Relaxed structures: CrB4

The amount of S in CrB4 was varied, by putting it in place of one B atom (4-fold site) in cells of 20 and 10 atoms. In each cell the atoms and the lattice relaxed.

S substituting for B (4-fold site) in CrB4 (Pnnm), 6.25% S, relaxed in r2SCAN (VASP):
20
Lattice="-4.7924 -0.0165 -2.9571 4.7924 0.0165 -2.9571 -0.0188 -5.4795 -2.9571" pbc="T T T"
B -1.555 -4.575 -7.393
B 1.28 -4.512 -7.393
B -0.738 -2.069 -6.06
B -1.101 -3.73 -5.892
B 0.8 -3.49 -5.924
B 1.085 -1.762 -5.916
Cr 0.002 -5.478 -5.791
B -1.628 -4.734 -4.436
B 1.294 -4.47 -4.436
Cr -2.448 -2.766 -4.436
Cr 2.398 -2.724 -4.436
S -1.285 -0.92 -4.436
B 1.576 -0.744 -4.436
Cr 0.002 -5.478 -3.081
B -1.101 -3.73 -2.979
B 1.085 -1.762 -2.956
B 0.8 -3.49 -2.948
B -0.738 -2.069 -2.811
B -1.343 -0.98 -1.479
B 1.411 -0.792 -1.479

S substituting for B (4-fold site) in CrB4 (Pnnm), 6.25% S, relaxed in PBEsol (VASP):
20
Lattice="-4.7596 -0.0046 -2.9339 4.7596 0.0046 -2.9339 -0.0051 -5.4763 -2.9339" pbc="T T T"
Cr 0.009 -5.47 -8.78
B 1.54 -4.696 -7.335
B -1.235 -4.392 -7.335
B -0.971 -1.852 -5.984
Cr 0.009 -5.47 -5.889
B 1.056 -3.693 -5.885
B 0.863 -1.951 -5.863
B -0.88 -3.546 -5.84
B 1.333 -4.617 -4.401
B -1.335 -4.546 -4.401
Cr -2.399 -2.771 -4.401
Cr 2.361 -2.747 -4.401
B 1.359 -0.95 -4.401
S -1.538 -0.764 -4.401
B -0.88 -3.546 -2.962
B 1.056 -3.693 -2.916
B 0.863 -1.951 -2.939
B -0.971 -1.852 -2.818
B 1.234 -0.936 -1.467
B -1.529 -0.796 -1.467

S substituting for B (4-fold site) in CrB4 (Pnnm), 12.5% S, relaxed in r2SCAN (VASP):
10
Lattice="0 0 2.9836 5.0854 0.3524 0 0.3845 5.9912 0" pbc="T T T"
Cr 0.301 0.281 0
B 1.767 1.857 0
B 3.813 2.154 0
B 1.066 4.073 0
B 4.368 4.19 0
B 1.198 1.349 1.492
B 4.361 1.692 1.492
Cr 2.576 2.997 1.492
B 1.587 4.877 1.492
S 3.578 5.075 1.492

S substituting for B (4-fold site) in CrB4 (Pnnm), 12.5% S, relaxed in PBEsol (VASP):
10
Lattice="0 0 2.9881 5.027 0.2643 0 0.2917 5.7697 0" pbc="T T T"
Cr 0.223 0.204 0
B 1.659 1.806 0
B 3.725 2.026 0
B 1.038 3.852 0
B 4.256 3.94 0
B 1.158 1.2 1.494
B 4.268 1.564 1.494
Cr 2.533 2.881 1.494
B 1.542 4.75 1.494
S 3.531 4.931 1.494
